Relaxed structures: WMoSe2Te2

One point defect at a time was put into WMoSe2Te2: Te-on-Se antisite (next to 3 Mo); W vacancy; Cu interstitial. The perfect cell has 24 atoms. Its lattice was held, and the atoms relaxed.

A neutral Te-on-Se antisite (next to 3 Mo) in WMoSe2Te2 (P3m1), 24-atom cell, relaxed in PBE+D3(BJ) (GPAW):
{"group": "P3m1", "cell": {"a": 6.763, "c": 13.186}, "sites": [["Mo", "1a", 0, 0, 0.7541], ["Mo", "3d", 0.006, 0.503, 0.7535], ["Se", "1a", 0, 0, 0.3815], ["Se", "3d", 0.1666, 0.3331, 0.8772], ["Se", "3d", 0.5003, 0.0007, 0.3812], ["Te", "1a", 0, 0, 0.1143], ["Te", "1c", "2/3", "1/3", 0.6149], ["Te", "1c", "2/3", "1/3", 0.8908], ["Te", "3d", 0.0019, 0.501, 0.1151], ["Te", "3d", 0.166, 0.3321, 0.6111], ["W", "1c", "2/3", "1/3", 0.2568], ["W", "3d", 0.1663, 0.3325, 0.2578]]}

A neutral W vacancy in WMoSe2Te2 (P3m1), 24-atom cell, relaxed in PBE+D3(BJ) (GPAW):
{"group": "P3m1", "cell": {"a": 6.763, "c": 13.186}, "sites": [["Mo", "1a", 0, 0, 0.752], ["Mo", "3d", 0.0021, 0.501, 0.7537], ["Se", "1a", 0, 0, 0.3744], ["Se", "1c", "2/3", "1/3", 0.8754], ["Se", "3d", 0.1655, 0.3309, 0.8763], ["Se", "3d", 0.5122, 0.0245, 0.3814], ["Te", "1a", 0, 0, 0.1388], ["Te", "1c", "2/3", "1/3", 0.6138], ["Te", "3d", 0.0037, 0.5019, 0.1073], ["Te", "3d", 0.1673, 0.3345, 0.6106], ["W", "3d", 0.189, 0.3779, 0.2673]]}

A neutral Cu interstitial in WMoSe2Te2 (P3m1), 24-atom cell, relaxed in PBE+D3(BJ) (GPAW):
{"group": "P3m1", "cell": {"a": 6.763, "c": 13.186}, "sites": [["Cu", "1a", 0, 0, 0.4508], ["Mo", "1b", "1/3", "2/3", 0.7589], ["Mo", "3d", 0.3428, 0.1714, 0.7607], ["Se", "1a", 0, 0, 0.881], ["Se", "1b", "1/3", "2/3", 0.3801], ["Se", "3d", 0.0017, 0.5008, 0.8836], ["Se", "3d", 0.3539, 0.1769, 0.3676], ["Te", "1a", 0, 0, 0.6309], ["Te", "1b", "1/3", "2/3", 0.0942], ["Te", "3d", 0.334, 0.167, 0.1059], ["Te", "3d", 0.5, 0, 0.6155], ["W", "1a", 0, 0, 0.2473], ["W", "3d", 0.0233, 0.5117, 0.2455]]}
